Relaxed structures: Sn2GeSi

A uniaxial stress strained Sn2GeSi along [001]. Positive strain is tensile. Indices refer to the conventional cell of the ordered crystal (Pmm2). On the tetragonal axes of the simpler crystal in which Ge and Sn aren't told apart, [001] is of the type <001>. The atoms and the rest of the lattice relaxed, so that the only stress is the imposed one.

Sn2GeSi (Pmm2), -1% uniaxial strain along [001], relaxed in PBE (VASP):
{"group": "Pmm2", "cell": {"a": 4.299, "b": 4.358, "c": 6.129}, "sites": [["Ge", "1b", 0, 0.5, 0.7285], ["Si", "1d", 0.5, 0.5, 0.5154], ["Sn", "1a", 0, 0, 0.9812], ["Sn", "1c", 0.5, 0, 0.2748]]}

Sn2GeSi (Pmm2), -0.5% uniaxial strain along [001], relaxed in PBE (VASP):
{"group": "Pmm2", "cell": {"a": 4.292, "b": 4.352, "c": 6.16}, "sites": [["Ge", "1b", 0, 0.5, 0.7286], ["Si", "1d", 0.5, 0.5, 0.5154], ["Sn", "1a", 0, 0, 0.9813], ["Sn", "1c", 0.5, 0, 0.2748]]}

Sn2GeSi (Pmm2), +0.5% uniaxial strain along [001], relaxed in PBE (VASP):
{"group": "Pmm2", "cell": {"a": 4.279, "b": 4.339, "c": 6.222}, "sites": [["Ge", "1b", 0, 0.5, 0.7286], ["Si", "1d", 0.5, 0.5, 0.5154], ["Sn", "1a", 0, 0, 0.9814], ["Sn", "1c", 0.5, 0, 0.2747]]}

Sn2GeSi (Pmm2), +1% uniaxial strain along [001], relaxed in PBE (VASP):
{"group": "Pmm2", "cell": {"a": 4.272, "b": 4.333, "c": 6.253}, "sites": [["Ge", "1b", 0, 0.5, 0.7286], ["Si", "1d", 0.5, 0.5, 0.5153], ["Sn", "1a", 0, 0, 0.9814], ["Sn", "1c", 0.5, 0, 0.2746]]}

Sn2GeSi (Pmm2), +1% uniaxial strain along [001], other dimensions held, relaxed in PBE (VASP):
{"group": "Pmm2", "cell": {"a": 4.285, "b": 4.346, "c": 6.253}, "sites": [["Ge", "1b", 0, 0.5, 0.7287], ["Si", "1d", 0.5, 0.5, 0.5153], ["Sn", "1a", 0, 0, 0.9815], ["Sn", "1c", 0.5, 0, 0.2746]]}
